Monoclinic Pd3Au2AgSn6 from first principles

The starting structure is that of PdAuSn2 (P-3m1), with 1/3 of the Au replaced by Ag in one ordered arrangement.

How was it computed?
We optimised the atoms and lattice with plane-wave r2SCAN in our DFT code, keeping the symmetry. We then ran the hybrid HSE06 (our DFT code) on the result. For comparison we relaxed it with PBEsol (our DFT code) and the machine-learned potential PET-OMat-S.

Computing times, on virtual CPUs of a shared Intel Xeon server
Method | k-points | One run
r2SCAN (our DFT code) | 8×8×4 | 2.3 min on 12 CPUs
r2SCAN (VASP) | 8×8×4 | not given
PBEsol (our DFT code) | 8×8×4 | 84 s on 8 CPUs
HSE06 (our DFT code) | 8×8×4 | 2.1 min on 16 CPUs
HISS (our DFT code) | 8×8×4 | 3.1 min on 16 CPUs
PET-OMat-S | n/a | under 1 s on 1 CPU
One run is the wall time to compute the 12-atom cell from scratch, at fixed geometry with those k-points, plus any analysis of its bands, orbitals and charges, which differs between methods.

HSE06 tends to make a metal's bands too wide and its moments too large, so a GGA is often nearer to measurement. The density of states is a broadened average over interpolated bands, and can be 20% or more from the value at the Fermi level itself.

What does the calculation predict?
Method | Formation energy (eV/atom) | Volume per atom (Å³) | Bulk modulus (GPa) | Density of states within 0.4 eV of E_F (states/eV per atom)
r2SCAN | −0.291 | 21.36 | n/a | 0.34
HSE06 | n/a | n/a | n/a | 0.29
PBEsol | −0.359 | 20.93 | n/a | 0.37
PET-OMat-S | −0.317 | 22.27 | 75 | n/a

It has no band gap in r2SCAN. It has none in HSE06 or HISS either.

What is known of its stability?
At 0 K, PET-OMat-S finds no imaginary vibration in a supercell of 48 atoms.

Where are the atoms?
The crystal is monoclinic (C2/m). Its primitive cell in extended XYZ format, in Å:
12
Lattice="6.6888 -2.105 0.038 6.6888 2.105 0.038 -0.9009 0 9.0968" pbc="T T T"
Pd 0 0 0
Pd 3.88 0 6.091
Pd 8.596 0 3.082
Ag 6.238 0 4.586
Sn 12.276 0 6.45
Sn 8.825 0 5.822
Sn 3.651 0 3.351
Sn 0.2 0 2.722
Sn 8.445 0 0.336
Sn 4.032 0 8.837
Au 1.474 0 7.58
Au 11.003 0 1.593